Au2InAlTe4 (I-42m)

Au2InAlTe4 was built from Cu2InAlTe4 (I-42m) by replacing Cu by Au.

Method
Structure relaxed by r2SCAN in a DFT program. Relaxed separately: the hybrid HSE06 and PBEsol.

Computing times, on virtual CPUs of a shared AMD EPYC server
Method | k-points | One run
r2SCAN | 6×6×6 | 82 s on 1 CPU
PBEsol | 6×6×6 | 73 s on 1 CPU
r2SCAN+SOC | 6×6×6 | 2.5 min on 2 CPUs
HSE06 | 3×3×3 | 1.7 min on 1 CPU
Hartree-Fock | 3×3×3 | 95 s on 2 CPUs
One run is the wall time to compute the 8-atom cell from scratch, at fixed geometry with those k-points, plus any analysis of its bands, orbitals and charges, which differs between methods. Semilocal runs correct the energies, forces and stresses of HSE06 and Hartree-Fock for a coarse k-mesh, and a single run's time leaves them out.

Spin-orbit coupling is left out of the properties listed below, though the crystal holds Te. The HSE06 k-mesh is coarse, which can put its gap about 0.1 eV off.

Structure
The crystal is tetragonal (I-42m). Its primitive cell in JSON:
{"lattice_angstrom": [[-3.1561, 3.1561, 6.3614], [3.1561, -3.1561, 6.3614], [3.1561, 3.1561, -6.3614]], "species": ["Al", "Au", "Au", "In", "Te", "Te", "Te", "Te"], "fractional": [[0.5, 0.5, 0.0], [0.25, 0.75, 0.5], [0.75, 0.25, 0.5], [0.0, 0.0, 0.0], [0.1365, 0.6103, 0.0], [0.3897, 0.3897, 0.5262], [0.6103, 0.1365, 0.0], [0.8635, 0.8635, 0.4738]]}

Al has 4 Te at 2.66 Å; In has 4 Te at 2.85 Å.

Properties
Property | r2SCAN | HSE06 | PBEsol
Band gap (eV) | 0.00 | 0.33 | 0.00
Formation energy (eV/atom) | −0.310 | −0.357 | −0.190
Volume per atom (Å³) | 31.68 | 31.53 | 31.06
Bulk modulus (GPa) | 52 | n/a | 53
Harmonic-mean electron mass (m_e) | n/a | 0.041 | n/a
Harmonic-mean hole mass (m_e) | n/a | 0.09 | n/a

It has no band gap in r2SCAN. Hartree-Fock typically makes a semiconductor's gap 5.9 eV too wide. Hartree-Fock in a DFT program disagrees on the band gap, giving 5.81 eV.

Stability
At 0 K, PBEsol finds no imaginary vibration at the zone centre, though the machine-learned potential PET-OMat-S finds a vibration that is very soft or unstable.